Relaxed structures: Ca3Zn6As3BiP2

A uniaxial stress strained Ca3Zn6As3BiP2 along [11-20]. Positive strain is tensile. Indices refer to the conventional cell of the ordered crystal (P31m). The atoms and the rest of the lattice relaxed, so that the only stress is the imposed one.

Ca3Zn6As3BiP2 (P31m), -1.6% uniaxial strain along [11-20], relaxed in PBE (VASP):
{"group": "Cm", "cell": {"a": 7.178, "b": 12.69, "c": 7.111, "beta": 90.15}, "sites": [["As", "2a", 0.1656, 0.5, 0.7407], ["As", "4b", 0.1681, 0.1678, 0.7408], ["Bi", "2a", 0.4996, 0.5, 0.2594], ["Ca", "2a", 0.348, 0, 0.9963], ["Ca", "4b", 0.3264, 0.3259, 0.9976], ["P", "4b", 0.4993, 0.1662, 0.261], ["Zn", "2a", 0.0024, 0, 0.654], ["Zn", "2a", 0.1326, 0.5, 0.3688], ["Zn", "4b", 0.0015, 0.3336, 0.623], ["Zn", "4b", 0.1806, 0.1833, 0.368]]}

Ca3Zn6As3BiP2 (P31m), -0.8% uniaxial strain along [11-20], relaxed in PBE (VASP):
{"group": "Cm", "cell": {"a": 7.237, "b": 12.662, "c": 7.099, "beta": 90.07}, "sites": [["As", "2a", 0.1652, 0.5, 0.7407], ["As", "4b", 0.1678, 0.1677, 0.7408], ["Bi", "2a", 0.4998, 0.5, 0.2594], ["Ca", "2a", 0.348, 0, 0.9967], ["Ca", "4b", 0.3262, 0.3259, 0.9974], ["P", "4b", 0.4996, 0.1665, 0.261], ["Zn", "2a", 0.0012, 0, 0.6547], ["Zn", "2a", 0.1335, 0.5, 0.3682], ["Zn", "4b", 0.0007, 0.3335, 0.6232], ["Zn", "4b", 0.1818, 0.183, 0.3677]]}

Ca3Zn6As3BiP2 (P31m), +0.8% uniaxial strain along [11-20], relaxed in PBE (VASP):
{"group": "Cm", "cell": {"a": 7.353, "b": 12.611, "c": 7.074, "beta": 90.05}, "sites": [["As", "2a", 0.4977, 0.5, 0.2592], ["As", "4b", 0.0007, 0.3325, 0.2593], ["Bi", "2a", 0.3335, 0, 0.7408], ["Ca", "2a", 0.1815, 0.5, 0.0024], ["Ca", "4b", 0.159, 0.174, 0.0031], ["P", "4b", 0.3337, 0.3331, 0.7388], ["Zn", "2a", 0.3322, 0, 0.3442], ["Zn", "2a", 0.4683, 0.5, 0.6329], ["Zn", "4b", 0.0172, 0.3174, 0.6325], ["Zn", "4b", 0.3327, 0.3332, 0.3765]]}

Ca3Zn6As3BiP2 (P31m), +1.6% uniaxial strain along [11-20], relaxed in PBE (VASP):
{"group": "Cm", "cell": {"a": 7.412, "b": 12.59, "c": 7.061, "beta": 90.1}, "sites": [["As", "2a", 0.4973, 0.5, 0.2592], ["As", "4b", 0.0005, 0.3326, 0.2593], ["Bi", "2a", 0.3337, 0, 0.7409], ["Ca", "2a", 0.1816, 0.5, 0.002], ["Ca", "4b", 0.1587, 0.174, 0.0033], ["P", "4b", 0.334, 0.3329, 0.7387], ["Zn", "2a", 0.3312, 0, 0.3438], ["Zn", "2a", 0.4688, 0.5, 0.6335], ["Zn", "4b", 0.0181, 0.3176, 0.6325], ["Zn", "4b", 0.3323, 0.3331, 0.3764]]}

Ca3Zn6As3BiP2 (P31m), +1.6% uniaxial strain along [11-20], other dimensions held, relaxed in PBE (VASP):
{"group": "Cm", "cell": {"a": 7.412, "b": 12.636, "c": 7.086, "beta": 90.0}, "sites": [["As", "2a", 0.4973, 0.5, 0.2596], ["As", "4b", 0.0006, 0.3325, 0.2597], ["Bi", "2a", 0.3337, 0, 0.7405], ["Ca", "2a", 0.1816, 0.5, 0.0023], ["Ca", "4b", 0.1589, 0.174, 0.0033], ["P", "4b", 0.334, 0.333, 0.7382], ["Zn", "2a", 0.3315, 0, 0.3439], ["Zn", "2a", 0.4686, 0.5, 0.6333], ["Zn", "4b", 0.0179, 0.3175, 0.6326], ["Zn", "4b", 0.3324, 0.3331, 0.3764]]}
